Relaxed structures: Nb5Ru

In Nb5Ru, every Nb atom was replaced by Ti, Zr or Ta. Each began in the structure of Nb5Ru, and the atoms and the lattice relaxed within its symmetry.

Nb5Ru (Cmmm), relaxed in SG4 (VASP):
{"group": "Cmmm", "cell": {"a": 4.563, "b": 13.677, "c": 3.21}, "sites": [["Nb", "2a", 0, 0, 0], ["Nb", "4i", 0, 0.3374, 0], ["Nb", "4j", 0, 0.1651, 0.5], ["Ru", "2c", 0, 0.5, 0.5]]}

Nb5Ru (Cmmm), relaxed in r2SCAN+SOC (our DFT code):
{"group": "Cmmm", "cell": {"a": 4.607, "b": 13.792, "c": 3.235}, "sites": [["Nb", "2a", 0, 0, 0], ["Nb", "4i", 0, 0.3378, 0], ["Nb", "4j", 0, 0.1651, 0.5], ["Ru", "2c", 0, 0.5, 0.5]]}

Nb5Ru (Cmmm), relaxed in HSE06 (our DFT code):
{"group": "Cmmm", "cell": {"a": 4.596, "b": 13.729, "c": 3.215}, "sites": [["Nb", "2a", 0, 0, 0], ["Nb", "4i", 0, 0.3381, 0], ["Nb", "4j", 0, 0.1652, 0.5], ["Ru", "2c", 0, 0.5, 0.5]]}

Nb5Ru (Cmmm), relaxed in HISS (our DFT code):
{"group": "Cmmm", "cell": {"a": 4.61, "b": 13.706, "c": 3.21}, "sites": [["Nb", "2a", 0, 0, 0], ["Nb", "4i", 0, 0.3389, 0], ["Nb", "4j", 0, 0.1656, 0.5], ["Ru", "2c", 0, 0.5, 0.5]]}

Ti5Ru (Cmmm), relaxed in PBEsol (our DFT code):
{"group": "Cmmm", "cell": {"a": 4.481, "b": 13.764, "c": 3.064}, "sites": [["Ru", "2c", 0, 0.5, 0.5], ["Ti", "2a", 0, 0, 0], ["Ti", "4i", 0, 0.3525, 0], ["Ti", "4j", 0, 0.1773, 0.5]]}

Ti5Ru (Cmmm), relaxed in SG4 (VASP):
{"group": "Cmmm", "cell": {"a": 4.484, "b": 13.777, "c": 3.067}, "sites": [["Ru", "2c", 0, 0.5, 0.5], ["Ti", "2a", 0, 0, 0], ["Ti", "4i", 0, 0.3526, 0], ["Ti", "4j", 0, 0.1774, 0.5]]}

Ti5Ru (Cmmm), relaxed in r2SCAN+SOC (our DFT code):
{"group": "Cmmm", "cell": {"a": 4.524, "b": 13.952, "c": 3.091}, "sites": [["Ru", "2c", 0, 0.5, 0.5], ["Ti", "2a", 0, 0, 0], ["Ti", "4i", 0, 0.3546, 0], ["Ti", "4j", 0, 0.1792, 0.5]]}

Ti5Ru (Cmmm), relaxed in HSE06 (our DFT code):
{"group": "Cmmm", "cell": {"a": 4.515, "b": 13.977, "c": 3.075}, "sites": [["Ru", "2c", 0, 0.5, 0.5], ["Ti", "2a", 0, 0, 0], ["Ti", "4i", 0, 0.3559, 0], ["Ti", "4j", 0, 0.1813, 0.5]]}

Ti5Ru (Cmmm), relaxed in HISS (our DFT code):
{"group": "Cmmm", "cell": {"a": 4.508, "b": 13.956, "c": 3.069}, "sites": [["Ru", "2c", 0, 0.5, 0.5], ["Ti", "2a", 0, 0, 0], ["Ti", "4i", 0, 0.3562, 0], ["Ti", "4j", 0, 0.182, 0.5]]}

Zr5Ru (Cmmm), relaxed in PBEsol (our DFT code):
{"group": "Cmmm", "cell": {"a": 4.96, "b": 14.985, "c": 3.295}, "sites": [["Ru", "2c", 0, 0.5, 0.5], ["Zr", "2a", 0, 0, 0], ["Zr", "4i", 0, 0.3581, 0], ["Zr", "4j", 0, 0.1771, 0.5]]}

Zr5Ru (Cmmm), relaxed in SG4 (VASP):
{"group": "Cmmm", "cell": {"a": 4.963, "b": 15.041, "c": 3.302}, "sites": [["Ru", "2c", 0, 0.5, 0.5], ["Zr", "2a", 0, 0, 0], ["Zr", "4i", 0, 0.3586, 0], ["Zr", "4j", 0, 0.1777, 0.5]]}

Zr5Ru (Cmmm), relaxed in r2SCAN+SOC (our DFT code):
{"group": "Cmmm", "cell": {"a": 5.001, "b": 15.323, "c": 3.337}, "sites": [["Ru", "2c", 0, 0.5, 0.5], ["Zr", "2a", 0, 0, 0], ["Zr", "4i", 0, 0.3612, 0], ["Zr", "4j", 0, 0.1806, 0.5]]}

Zr5Ru (Cmmm), relaxed in HSE06 (our DFT code):
{"group": "Cmmm", "cell": {"a": 4.976, "b": 15.463, "c": 3.318}, "sites": [["Ru", "2c", 0, 0.5, 0.5], ["Zr", "2a", 0, 0, 0], ["Zr", "4i", 0, 0.3625, 0], ["Zr", "4j", 0, 0.1832, 0.5]]}

Zr5Ru (Cmmm), relaxed in HISS (our DFT code):
{"group": "Cmmm", "cell": {"a": 4.973, "b": 15.526, "c": 3.324}, "sites": [["Ru", "2c", 0, 0.5, 0.5], ["Zr", "2a", 0, 0, 0], ["Zr", "4i", 0, 0.3631, 0], ["Zr", "4j", 0, 0.1842, 0.5]]}

Ta5Ru (Cmmm), relaxed in SG4 (VASP):
{"group": "Cmmm", "cell": {"a": 4.618, "b": 13.689, "c": 3.204}, "sites": [["Ru", "2c", 0, 0.5, 0.5], ["Ta", "2a", 0, 0, 0], ["Ta", "4i", 0, 0.3382, 0], ["Ta", "4j", 0, 0.167, 0.5]]}

Ta5Ru (Cmmm), relaxed in r2SCAN+SOC (our DFT code):
{"group": "Cmmm", "cell": {"a": 4.646, "b": 13.752, "c": 3.215}, "sites": [["Ru", "2c", 0, 0.5, 0.5], ["Ta", "2a", 0, 0, 0], ["Ta", "4i", 0, 0.3386, 0], ["Ta", "4j", 0, 0.1675, 0.5]]}

Zr5Ru (Cmmm), held on the lattice of Nb5Ru, relaxed in r2SCAN (our DFT code):
{"group": "Cmmm", "cell": {"a": 4.603, "b": 13.8, "c": 3.237}, "sites": [["Ru", "2c", 0, 0.5, 0.5], ["Zr", "2a", 0, 0, 0], ["Zr", "4i", 0, 0.3491, 0], ["Zr", "4j", 0, 0.1734, 0.5]]}

Zr5Ru (Cmmm), held on the lattice of Nb5Ru, relaxed in PBEsol (our DFT code):
{"group": "Cmmm", "cell": {"a": 4.565, "b": 13.682, "c": 3.211}, "sites": [["Ru", "2c", 0, 0.5, 0.5], ["Zr", "2a", 0, 0, 0], ["Zr", "4i", 0, 0.3466, 0], ["Zr", "4j", 0, 0.1711, 0.5]]}

Zr5Ru (Cmmm), held on the lattice of Nb5Ru, relaxed in SG4 (VASP):
{"group": "Cmmm", "cell": {"a": 4.564, "b": 13.677, "c": 3.209}, "sites": [["Ru", "2c", 0, 0.5, 0.5], ["Zr", "2a", 0, 0, 0], ["Zr", "4i", 0, 0.3468, 0], ["Zr", "4j", 0, 0.1714, 0.5]]}

Zr5Ru (Cmmm), held on the lattice of Nb5Ru, relaxed in r2SCAN+SOC (our DFT code):
{"group": "Cmmm", "cell": {"a": 4.607, "b": 13.793, "c": 3.235}, "sites": [["Ru", "2c", 0, 0.5, 0.5], ["Zr", "2a", 0, 0, 0], ["Zr", "4i", 0, 0.349, 0], ["Zr", "4j", 0, 0.1735, 0.5]]}

Zr5Ru (Cmmm), held on the lattice of Nb5Ru, relaxed in HSE06 (our DFT code):
{"group": "Cmmm", "cell": {"a": 4.594, "b": 13.73, "c": 3.216}, "sites": [["Ru", "2c", 0, 0.5, 0.5], ["Zr", "2a", 0, 0, 0], ["Zr", "4i", 0, 0.3509, 0], ["Zr", "4j", 0, 0.1753, 0.5]]}

Zr5Ru (Cmmm), held on the lattice of Nb5Ru, relaxed in HISS (our DFT code):
{"group": "Cmmm", "cell": {"a": 4.602, "b": 13.728, "c": 3.21}, "sites": [["Ru", "2c", 0, 0.5, 0.5], ["Zr", "2a", 0, 0, 0], ["Zr", "4i", 0, 0.3533, 0], ["Zr", "4j", 0, 0.1768, 0.5]]}
